Computed properties of Mg3Cd4O7 (R3m)

Mg3Cd4O7 was modelled from Mg3Zn4O7 (R3m; itself made from ZnO by substitution) by replacing Zn by Cd.

How was it computed?
PBE: plane-wave DFT (VASP), gave the structure
MACE-MPA-0: machine-learned potential, relaxed for itself

Computing times, on virtual CPUs of a shared server
Method | k-points | One run
PBE (VASP) | 8×8×8 | 94 s on 8 CPUs
MACE-MPA-0 | n/a | under 1 s on 1 CPU
One run is the wall time to compute the 14-atom cell from scratch, at fixed geometry with those k-points, plus any analysis of its bands, orbitals and charges, which differs between methods.

What does the calculation predict?
Method | Formation energy (eV/atom) | Volume per atom (Å³) | Bulk modulus (GPa)
PBE | −1.651 | 14.92 | n/a
MACE-MPA-0 | −1.781 | 14.91 | 91

It has no band gap in PBE.

What is known of its stability?
At 0 K, MACE-MPA-0 finds no imaginary vibration in a supercell of 56 atoms.

Where are the atoms?
The crystal is trigonal, R3m (No. 160, hexagonal axes), with a = 3.446 Å, c = 60.931 Å. Its sites are O 3a (0, 0, 0.6869), 3a (0, 0, 0.3959), 3a (0, 0, 0.1053), 3a (0, 0, 0.8138), 3a (0, 0, 0.5324), 3a (0, 0, 0.2506), 3a (0, 0, 0.9687); Mg 3a (0, 0, 0.7192), 3a (0, 0, 0.4285), 3a (0, 0, 0.1378); Cd 3a (0, 0, 0.0049), 3a (0, 0, 0.8505), 3a (0, 0, 0.5687), 3a (0, 0, 0.2868). Mg has 4 O at 1.97 to 2.08 Å; Cd has 4 O at 2.20 to 2.24 Å.